Crystal record: Ta6AlGa (Amm2)

This crystal was modelled from Ta3Al (Cmcm) by making a 1 + 1 superlattice of Al and Ga (001) planes (on the ordered crystal's own axes).

The geometry is from r2SCAN (VASP, 450 eV cutoff) under symmetry constraints. Values from PBEsol (GPAW) and the machine-learned potential PET-OMAD-S follow a separate relaxation.

Computing times, on virtual CPUs of a shared Intel Xeon server
Method | k-points | One run
r2SCAN (VASP) | 8×7×7 | not given
PBEsol (GPAW) | 8×7×7 | 3.1 min on 2 CPUs
SCAN+rVV10 (VASP) | 8×7×7 | not given
rSCAN (VASP) | 8×7×7 | not given
PET-OMAD-S | n/a | under 1 s on 1 CPU
One run is the wall time to compute the 8-atom cell from scratch, at fixed geometry with those k-points, plus any analysis of its bands, orbitals and charges, which differs between methods.

Optical values are for the mean permittivity over polarisations, from direct transitions, broadened by 0.1 eV or more, and lack excitons, local fields and phonons. They have a k-mesh of their own (12×10×10), which can leave them a few per cent off. Free electrons have Gaussian fillings of 0.2 eV here, and an assumed damping of 0.1 eV. In tests on known metals, the reflectance of orange or red light was typically 5 points off, but up to 30 in coloured ones such as copper and gold. In tests on known crystals, the index and extinction at 193 nm were typically 0.1 off, and at times 0.6.

The crystal is orthorhombic (Amm2). Its primitive cell in extended XYZ format, in Å:
8
Lattice="0 0 4.6622 5.6898 0.0091 0 -2.308 5.2007 0" pbc="T T T"
Ga 2.949 1.788 3.497
Al 0.426 3.426 1.166
Ta -1.238 4.506 3.497
Ta 4.628 0.698 1.166
Ta 0.02 1.92 3.497
Ta 3.359 3.287 1.166
Ta 1.747 0.804 1.166
Ta 1.636 4.41 3.497

At 0 K, PET-OMAD-S finds no imaginary vibration in a supercell of 64 atoms.

Property | Method and value
Formation energy (eV/atom) | r2SCAN gives −0.185, PBEsol gives −0.146, PET-OMAD-S gives −0.136
Volume per atom (Å³) | r2SCAN gives 17.26, PBEsol gives 16.98, PET-OMAD-S gives 16.96
Reflectance at 589 nm (%) | r2SCAN gives 55.8, PBEsol gives 53.3
Refractive index at 589 nm | r2SCAN gives 3.58, PBEsol gives 3.40
Extinction coefficient at 193 nm | r2SCAN gives 2.39, PBEsol gives 2.26
Bulk modulus (GPa) | PET-OMAD-S gives 176

It has no band gap in r2SCAN, and the states at the Fermi level are mainly Ta d. In VASP, PBEsol gives an extinction coefficient at 193 nm of 2.46 (while in GPAW it gives 2.26).